Relaxed structures: Li2BeSiTe4

The Li and Si atoms of Li2BeSiTe4 were arranged in different patterns on the sites that they share. All patterns used one cell of 16 atoms with 6 of these sites, and the atoms and the lattice relaxed.

Li2BeSiTe4 (C2), relaxed in PBEsol (GPAW):
{"group": "C2", "cell": {"a": 8.896, "b": 10.867, "c": 6.291, "beta": 134.99}, "sites": [["Be", "2a", 0, 0.5, 0], ["Li", "2a", 0, 0, 0], ["Li", "2b", 0, 0.2501, 0.5], ["Si", "2b", 0, 0.75, 0.5], ["Te", "4c", 0.2137, 0.6185, 0.4611], ["Te", "4c", 0.2475, 0.3815, 0.0337]]}

Li2BeSiTe4 (Fmm2), relaxed in PBEsol (GPAW):
{"group": "Fmm2", "cell": {"a": 8.107, "b": 8.114, "c": 12.934}, "sites": [["Be", "4a", 0, 0, 0.5001], ["Li", "8b", 0.25, 0.25, 0.25], ["Si", "4a", 0, 0, 0.9999], ["Te", "8c", 0, 0.2453, 0.6134], ["Te", "8d", 0.2451, 0, 0.3865]]}

Li2BeSiTe4 (Fmm2), relaxed in r2SCAN (VASP):
{"group": "Fmm2", "cell": {"a": 8.186, "b": 8.187, "c": 12.983}, "sites": [["Be", "4a", 0, 0, 0.5002], ["Li", "8b", 0.25, 0.25, 0.2497], ["Si", "4a", 0, 0, 0], ["Te", "8c", 0, 0.247, 0.6134], ["Te", "8d", 0.2468, 0, 0.3868]]}

Li2BeSiTe4 (Ama2), relaxed in r2SCAN (VASP) (doubtful: it relaxed to a cell whose proportions differ from the given one's by over 8%):
{"group": "Ama2", "cell": {"a": 8.357, "b": 8.91, "c": 12.538}, "sites": [["Be", "4b", 0.25, 0.1685, 0.2793], ["Li", "4a", 0, 0, 0.0026], ["Li", "4b", 0.25, 0.2732, 0.7356], ["Si", "4a", 0, 0, 0.4881], ["Te", "4b", 0.25, 0.0266, 0.1292], ["Te", "4b", 0.25, 0.4937, 0.1131], ["Te", "8c", 0.0089, 0.2355, 0.376]]}
